Relaxed structures: RuPS

Films of RuPS with (100) faces were cut to different thicknesses. Each has the bulk's composition, and bare surfaces. The in-plane lattice was held at the bulk's, and all atoms relaxed.

The (100) surface of RuPS (P21/c), 5.3 Å film, relaxed in HSE06:
12
Lattice="5.7429 0 0 0 5.767 0 0 0 16.7291" pbc="T T F"
P 2.129 2.04 6.694
P 0.743 4.924 6.694
Ru 0.087 2.876 7.253
Ru 2.785 5.76 7.253
S 5.044 0.655 7.366
S 3.57 3.539 7.366
S 2.172 0.517 9.363
S 0.699 3.4 9.363
Ru 5.656 1.18 9.476
Ru 2.958 4.063 9.476
P 3.614 2.015 10.035
P 5 4.899 10.035

The (100) surface of RuPS (P21/c), 5.3 Å film, relaxed in PBEsol:
12
Lattice="5.7322 0 0 0 5.7746 0 0 0 16.7291" pbc="T T F"
P 2.105 2.047 6.705
P 0.761 4.934 6.705
Ru 0.086 2.882 7.249
Ru 2.78 5.769 7.249
S 5.014 0.676 7.345
S 3.585 3.564 7.345
S 2.147 0.497 9.384
S 0.719 3.385 9.384
Ru 5.646 1.179 9.48
Ru 2.953 4.066 9.48
P 3.628 2.015 10.024
P 4.971 4.902 10.024

The (100) surface of RuPS (P21/c), 5.3 Å film, relaxed in r2SCAN:
12
Lattice="5.7726 0 0 0 5.8121 0 0 0 16.7291" pbc="T T F"
P 2.132 2.065 6.678
P 0.755 4.971 6.678
Ru 2.788 0 7.24
Ru 0.099 2.906 7.24
S 5.061 0.671 7.346
S 3.598 3.577 7.346
S 2.175 0.51 9.383
S 0.711 3.416 9.383
Ru 5.674 1.181 9.489
Ru 2.985 4.087 9.489
P 3.641 2.022 10.051
P 5.018 4.928 10.051

The (100) surface of RuPS (P21/c), 10.7 Å film, relaxed in HSE06:
24
Lattice="5.7429 0 0 0 5.767 0 0 0 22.0591" pbc="T T F"
P 2.139 2.078 6.693
P 0.733 4.961 6.693
Ru 2.794 0.027 7.234
Ru 0.078 2.911 7.234
S 5.045 0.694 7.365
S 3.569 3.577 7.365
S 2.174 0.592 9.276
S 0.697 3.476 9.276
Ru 5.725 1.299 9.569
Ru 2.89 4.182 9.569
P 3.559 2.015 10.222
P 5.055 4.898 10.222
P 0.687 1.185 11.837
P 2.184 4.069 11.837
Ru 2.853 1.901 12.49
Ru 0.018 4.785 12.49
S 5.045 2.608 12.783
S 3.569 5.491 12.783
S 2.174 2.506 14.694
S 0.698 5.39 14.694
Ru 2.949 0.289 14.825
Ru 5.665 3.173 14.825
P 5.01 1.122 15.366
P 3.604 4.006 15.366

The (100) surface of RuPS (P21/c), 10.7 Å film, relaxed in PBEsol:
24
Lattice="5.7322 0 0 0 5.7746 0 0 0 22.0591" pbc="T T F"
P 2.115 2.067 6.688
P 0.751 4.954 6.688
Ru 2.793 0.009 7.229
Ru 0.073 2.896 7.229
S 5.019 0.691 7.363
S 3.579 3.578 7.363
S 2.154 0.582 9.275
S 0.712 3.47 9.275
Ru 5.71 1.298 9.573
Ru 2.888 4.185 9.573
P 3.565 2.023 10.228
P 5.034 4.911 10.228
P 0.699 1.181 11.832
P 2.167 4.068 11.832
Ru 2.844 1.907 12.486
Ru 0.022 4.794 12.486
S 5.02 2.622 12.784
S 3.579 5.509 12.784
S 2.153 2.514 14.696
S 0.713 5.401 14.696
Ru 2.939 0.308 14.83
Ru 5.659 3.195 14.83
P 4.981 1.137 15.371
P 3.617 4.025 15.371

The (100) surface of RuPS (P21/c), 10.7 Å film, relaxed in r2SCAN:
24
Lattice="5.7726 0 0 0 5.8121 0 0 0 22.0591" pbc="T T F"
P 2.143 2.103 6.647
P 0.744 5.009 6.647
Ru 2.8 0.034 7.194
Ru 0.087 2.94 7.194
S 5.064 0.705 7.323
S 3.595 3.611 7.323
S 2.178 0.585 9.259
S 0.708 3.491 9.259
Ru 5.746 1.301 9.568
Ru 2.913 4.207 9.568
P 3.58 2.026 10.218
P 5.079 4.932 10.218
P 0.693 1.199 11.842
P 2.193 4.105 11.842
Ru 2.86 1.924 12.491
Ru 0.027 4.83 12.491
S 5.064 2.64 12.801
S 3.595 5.546 12.801
S 2.178 2.52 14.736
S 0.709 5.426 14.736
Ru 2.973 0.285 14.865
Ru 5.686 3.191 14.865
P 5.029 1.123 15.412
P 3.63 4.029 15.412

The (100) surface of RuPS (P21/c), 16.0 Å film, relaxed in HSE06:
36
Lattice="5.7429 0 0 0 5.767 0 0 0 27.3891" pbc="T T F"
P 2.139 2.087 6.695
P 0.732 4.97 6.695
Ru 2.794 0.036 7.236
Ru 0.078 2.92 7.236
S 5.046 0.703 7.365
S 3.569 3.587 7.365
S 2.177 0.6 9.279
S 0.695 3.483 9.279
Ru 5.727 1.306 9.571
Ru 2.887 4.189 9.571
P 3.567 2.023 10.222
P 5.047 4.906 10.222
P 0.688 1.203 11.838
P 2.184 4.086 11.838
Ru 2.862 1.906 12.498
Ru 0.01 4.79 12.498
S 5.052 2.615 12.818
S 3.563 5.498 12.818
S 2.18 2.613 14.571
S 0.691 5.497 14.571
Ru 2.881 0.438 14.891
Ru 5.733 3.322 14.891
P 5.055 1.142 15.551
P 3.559 4.025 15.551
P 2.176 0.322 17.167
P 0.696 3.205 17.167
Ru 0.015 1.039 17.818
Ru 2.856 3.922 17.818
S 3.566 1.745 18.11
S 5.048 4.628 18.11
S 0.697 1.641 20.024
S 2.174 4.525 20.024
Ru 2.949 2.308 20.153
Ru 5.665 5.192 20.153
P 3.604 0.258 20.694
P 5.01 3.141 20.694

The (100) surface of RuPS (P21/c), 16.0 Å film, relaxed in PBEsol:
36
Lattice="5.7322 0 0 0 5.7746 0 0 0 27.3891" pbc="T T F"
P 2.115 2.068 6.689
P 0.751 4.955 6.689
Ru 2.794 0.01 7.229
Ru 0.072 2.897 7.229
S 5.02 0.692 7.363
S 3.578 3.579 7.363
S 2.157 0.582 9.277
S 0.709 3.47 9.277
Ru 5.713 1.297 9.573
Ru 2.885 4.184 9.573
P 3.573 2.024 10.227
P 5.025 4.911 10.227
P 0.699 1.191 11.83
P 2.167 4.078 11.83
Ru 2.853 1.904 12.493
Ru 0.013 4.791 12.493
S 5.026 2.619 12.822
S 3.572 5.506 12.822
S 2.16 2.616 14.568
S 0.706 5.503 14.568
Ru 2.879 0.443 14.896
Ru 5.72 3.331 14.896
P 5.033 1.157 15.559
P 3.565 4.044 15.559
P 2.159 0.324 17.162
P 0.707 3.211 17.162
Ru 0.019 1.051 17.816
Ru 2.847 3.938 17.816
S 3.576 1.765 18.112
S 5.023 4.653 18.112
S 0.712 1.656 20.027
S 2.154 4.543 20.027
Ru 2.939 2.338 20.16
Ru 5.66 5.225 20.16
P 3.617 0.28 20.701
P 4.982 3.167 20.701

The (100) surface of RuPS (P21/c), 16.0 Å film, relaxed in r2SCAN:
36
Lattice="5.7726 0 0 0 5.8121 0 0 0 27.3891" pbc="T T F"
P 2.143 2.109 6.625
P 0.744 5.015 6.625
Ru 2.8 0.041 7.171
Ru 0.086 2.947 7.171
S 5.065 0.711 7.299
S 3.594 3.617 7.299
S 2.181 0.591 9.238
S 0.706 3.497 9.238
Ru 5.749 1.306 9.545
Ru 2.91 4.212 9.545
P 3.588 2.032 10.193
P 5.071 4.938 10.193
P 0.693 1.215 11.817
P 2.194 4.121 11.817
Ru 2.87 1.926 12.479
Ru 0.017 4.832 12.479
S 5.07 2.642 12.813
S 3.588 5.548 12.813
S 2.184 2.627 14.577
S 0.702 5.533 14.577
Ru 2.903 0.437 14.91
Ru 5.756 3.343 14.91
P 5.08 1.148 15.572
P 3.579 4.054 15.572
P 2.185 0.331 17.196
P 0.701 3.237 17.196
Ru 0.023 1.057 17.844
Ru 2.863 3.963 17.844
S 3.592 1.772 18.152
S 5.067 4.678 18.152
S 0.708 1.651 20.091
S 2.178 4.557 20.091
Ru 2.972 2.322 20.218
Ru 5.686 5.228 20.218
P 3.63 0.254 20.764
P 5.029 3.16 20.764
